Computed properties of Ni2PI (R-3m)

This crystal was modelled from Mn2PBr (R-3m; itself made from MnS by substitution) by replacing Br by I, then replacing Mn by Fe, then replacing Fe by Ni.

How was it computed?
We optimised the atoms and lattice with plane-wave PBEsol in VASP, keeping the symmetry. For comparison we relaxed it with the machine-learned potential MACE-MPA-0.

Computing times, on virtual CPUs of a shared server
Method | k-points | One run
PBEsol (VASP) | 12×12×12 | 2.1 min on 2 CPUs
r2SCAN (VASP) | 12×12×12 | 20 min on 2 CPUs
MACE-MPA-0 | n/a | under 1 s on 1 CPU
One run is the wall time to compute the 4-atom cell from scratch, at fixed geometry with those k-points, plus any analysis of its bands, orbitals and charges, which differs between methods.

A machine-learned potential finds that this structure, once disturbed, distorts and gains at least 159 meV per atom. The density of states is a broadened average over interpolated bands, and can be 20% or more from the value at the Fermi level itself. The properties listed below are for a state with no moment on Ni. The formation energy's elemental references include the I2 molecule and orthorhombic P. The Fermi velocity is from interpolated bands, which at times puts it 10 to 20% too low.

Where are the atoms?
data_Ni2PI
_symmetry_space_group_name_H-M 'R-3m'
_symmetry_Int_Tables_number 166
_cell_length_a 3.603
_cell_length_b 3.603
_cell_length_c 16.626
_cell_angle_alpha 90
_cell_angle_beta 90
_cell_angle_gamma 120
loop_
_atom_site_label
_atom_site_fract_x
_atom_site_fract_y
_atom_site_fract_z
P1 0 0 0.5
Ni1 0 0 0.2199
I1 0 0 0

What does the calculation predict?
Property | Method and value
Formation energy (eV/atom) | PBEsol gives −0.201, MACE-MPA-0 gives −0.109
Volume per atom (Å³) | PBEsol gives 15.58, MACE-MPA-0 gives 18.27
Density of states at E_F (states/eV per atom) | PBEsol gives 0.67
Mean Fermi velocity (10⁵ m/s) | PBEsol gives 3.9

It has no band gap in PBEsol.

What is known of its stability?
At 0 K, MACE-MPA-0 finds it unstable, with imaginary vibration at the zone centre (down to 47i cm⁻¹).